Relaxed structures: CaSeS

One point defect at a time was put into CaSeS: S vacancy; Se vacancy. The perfect cell has 24 atoms. Its lattice was held, and the atoms relaxed.

A neutral S vacancy in CaSeS (Cc), 24-atom cell, relaxed in LDA:
23
Lattice="0 -8.7037 0 8.8263 0 0.0367 -3.9867 4.3519 6.9124" pbc="T T T"
Se 1.704 -5.553 0.133
Se 5.657 -8.107 0.218
Se 5.43 -3.988 0.174
Se 1.16 -1.68 0.196
Ca -0.852 -4.933 1.717
Ca 3.273 -2.854 1.699
Ca 3.403 -7.05 1.772
Ca 7.802 -0.54 1.775
S 5.604 -1.752 3.152
S 1.183 0.531 3.22
S 5.641 -5.993 3.269
S 1.181 -3.878 3.331
Se 3.65 -0.625 3.536
Se -0.725 -2.665 3.724
Se 3.716 -4.866 3.802
Se -0.789 1.59 3.77
Ca 1.587 -1.694 5.107
Ca 5.628 0.567 5.139
Ca 1.384 2.697 5.239
Ca -2.942 -3.597 5.321
S -0.882 3.817 6.729
S 3.4 1.514 6.792
S 3.683 -2.656 6.873

A neutral Se vacancy in CaSeS (Cc), 24-atom cell, relaxed in LDA:
23
Lattice="0 -8.7037 0 8.8263 0 0.0367 -3.9867 4.3519 6.9124" pbc="T T T"
Se 5.666 -8.118 0.173
Se 1.197 -1.656 0.228
Se 1.217 -6.054 0.291
Se 5.653 -3.84 0.306
Ca 7.735 -0.572 1.639
Ca 3.511 -7.046 1.756
Ca -0.96 -4.901 1.785
Ca 3.407 -2.691 1.785
S 5.697 -6.107 3.355
S 1.284 -3.725 3.357
S 5.55 -1.5 3.352
S 1.536 0.449 3.382
Se -0.557 1.465 3.545
Se 3.597 -4.9 3.632
Se -1.11 -2.597 3.553
Ca 5.734 -3.822 5.215
Ca 1.175 -1.605 5.187
Ca -2.868 0.495 5.187
Ca 1.423 2.72 5.186
S 3.561 -2.561 6.592
S 3.603 1.574 6.611
S -0.83 -0.527 6.812
S -0.815 3.82 6.753
